Relaxed structures: LiLuNiSn

One point defect at a time was put into LiLuNiSn: Li vacancy; O interstitial. The perfect cell has 32 atoms. Its lattice was held, and the atoms relaxed.

LiLuNiSn (F-43m), relaxed in r2SCAN+rVV10:
{"group": "F-43m", "cell": {"a": 6.393}, "sites": [["Li", "4a", 0, 0, 0], ["Lu", "4d", 0.25, 0.25, 0.75], ["Ni", "4b", 0, 0, 0.5], ["Sn", "4c", 0.25, 0.25, 0.25]]}

A neutral Li vacancy in LiLuNiSn (F-43m), 32-atom cell, relaxed in r2SCAN:
{"group": "F-43m", "cell": {"a": 12.84}, "sites": [["Li", "4b", 0, 0, 0.5], ["Li", "24g", 0.0034, 0.25, 0.25], ["Lu", "16e", 0.1178, 0.1178, 0.1178], ["Lu", "16e", 0.125, 0.125, 0.625], ["Ni", "4c", 0.25, 0.25, 0.25], ["Ni", "4d", 0.25, 0.25, 0.75], ["Ni", "24f", 0, 0, 0.2525], ["Sn", "16e", 0.1257, 0.1257, 0.8743], ["Sn", "16e", 0.1262, 0.1262, 0.3738]]}

A neutral Li vacancy in LiLuNiSn (F-43m), 32-atom cell, relaxed in PBEsol:
{"group": "F-43m", "cell": {"a": 12.748}, "sites": [["Li", "4b", 0, 0, 0.5], ["Li", "24g", 0.0031, 0.25, 0.25], ["Lu", "16e", 0.1181, 0.1181, 0.1181], ["Lu", "16e", 0.1251, 0.1251, 0.6251], ["Ni", "4c", 0.25, 0.25, 0.25], ["Ni", "4d", 0.25, 0.25, 0.75], ["Ni", "24f", 0, 0, 0.2526], ["Sn", "16e", 0.1254, 0.1254, 0.8746], ["Sn", "16e", 0.1262, 0.1262, 0.3738]]}

A neutral Li vacancy in LiLuNiSn (F-43m), 32-atom cell, relaxed in r2SCAN+rVV10:
{"group": "F-43m", "cell": {"a": 12.786}, "sites": [["Li", "4b", 0, 0, 0.5], ["Li", "24g", 0.0032, 0.25, 0.25], ["Lu", "16e", 0.118, 0.118, 0.118], ["Lu", "16e", 0.125, 0.125, 0.625], ["Ni", "4c", 0.25, 0.25, 0.25], ["Ni", "4d", 0.25, 0.25, 0.75], ["Ni", "24f", 0, 0, 0.2525], ["Sn", "16e", 0.1256, 0.1256, 0.8744], ["Sn", "16e", 0.1262, 0.1262, 0.3738]]}

A neutral O interstitial in LiLuNiSn (F-43m), 32-atom cell, relaxed in r2SCAN:
33
Lattice="0 6.4199 6.4199 6.4199 0 6.4199 6.4199 6.4199 0" pbc="T T T"
Sn 1.628 1.468 1.444
Sn 4.807 4.835 1.605
Ni 3.505 3.169 3.145
Li 3.201 0.043 3.199
Li 3.238 6.461 3.229
Ni 6.444 6.465 3.183
O 1.585 3.476 3.451
Lu 8.012 8.148 4.738
Sn 4.807 1.629 4.811
Lu 4.892 4.823 4.799
Sn 8.032 4.837 4.812
Sn 4.825 8.041 4.809
Sn 1.458 5.015 4.991
Ni 3.265 6.356 6.332
Ni 6.444 3.207 6.441
Li 9.621 3.223 6.439
Li 3.238 3.254 6.437
Li 6.497 6.423 6.399
Ni 9.634 6.448 6.423
Li 12.675 6.467 6.443
Ni 6.402 9.693 6.446
Sn 4.825 4.833 8.016
Lu 4.85 8.003 7.979
Sn 8.03 8.03 8.005
Lu 11.218 8.04 8.015
Lu 8.014 11.216 8.045
Lu 8.012 4.763 8.123
Li 6.376 9.613 9.588
Ni 9.648 9.638 9.614
Li 12.685 9.61 9.585
Ni 6.402 6.47 9.668
Lu 8.014 8.07 11.192
Lu 11.177 11.264 11.24

A neutral O interstitial in LiLuNiSn (F-43m), 32-atom cell, relaxed in PBEsol:
33
Lattice="0 6.3742 6.3742 6.3742 0 6.3742 6.3742 6.3742 0" pbc="T T T"
Li 3.182 3.201 0.019
Sn 1.612 1.464 1.44
Sn 4.777 4.802 1.591
Ni 3.475 3.152 3.128
Li 3.182 0.043 3.177
Li 3.213 6.409 3.204
Ni 6.394 6.416 3.16
O 1.564 3.423 3.398
Lu 7.953 8.085 4.71
Sn 4.777 1.615 4.778
Lu 4.85 4.792 4.768
Sn 7.975 4.802 4.778
Sn 4.79 7.983 4.776
Sn 1.464 4.978 4.954
Ni 3.251 6.327 6.302
Li 3.213 3.228 6.385
Ni 6.395 3.185 6.392
Li 6.447 6.379 6.355
Ni 9.568 6.4 6.376
Li 12.589 6.418 6.394
Ni 6.358 9.621 6.399
Lu 4.819 7.948 7.924
Sn 4.79 4.801 7.958
Sn 7.973 7.975 7.951
Lu 11.135 7.981 7.957
Lu 7.959 11.141 7.988
Lu 7.953 4.734 8.061
Li 6.333 9.55 9.526
Li 12.575 9.542 9.517
Ni 9.581 9.572 9.548
Ni 6.358 6.423 9.597
Lu 7.959 8.012 11.117
Lu 11.103 11.183 11.159

A neutral O interstitial in LiLuNiSn (F-43m), 32-atom cell, relaxed in r2SCAN+rVV10:
33
Lattice="0 6.3931 6.3931 6.3931 0 6.3931 6.3931 6.3931 0" pbc="T T T"
Sn 1.622 1.466 1.441
Sn 4.788 4.816 1.598
Ni 3.486 3.159 3.135
Li 3.189 0.042 3.186
Li 3.224 6.432 3.214
Ni 6.417 6.438 3.17
O 1.573 3.457 3.433
Lu 7.978 8.109 4.723
Sn 4.788 1.622 4.792
Lu 4.869 4.804 4.78
Sn 7.998 4.817 4.793
Sn 4.805 8.007 4.789
Sn 1.457 4.992 4.968
Ni 3.253 6.334 6.31
Li 3.224 3.239 6.408
Ni 6.417 3.194 6.414
Li 9.582 3.21 6.411
Li 6.466 6.398 6.373
Ni 9.593 6.42 6.396
Li 12.626 6.439 6.415
Ni 6.376 9.65 6.419
Lu 4.83 7.971 7.947
Sn 4.805 4.814 7.983
Sn 7.996 7.997 7.972
Lu 11.171 8.005 7.981
Lu 7.982 11.17 8.012
Lu 7.978 4.747 8.085
Li 12.627 9.565 9.541
Ni 6.376 6.443 9.626
Li 6.352 9.575 9.551
Ni 9.608 9.599 9.574
Lu 7.982 8.036 11.146
Lu 11.133 11.216 11.192
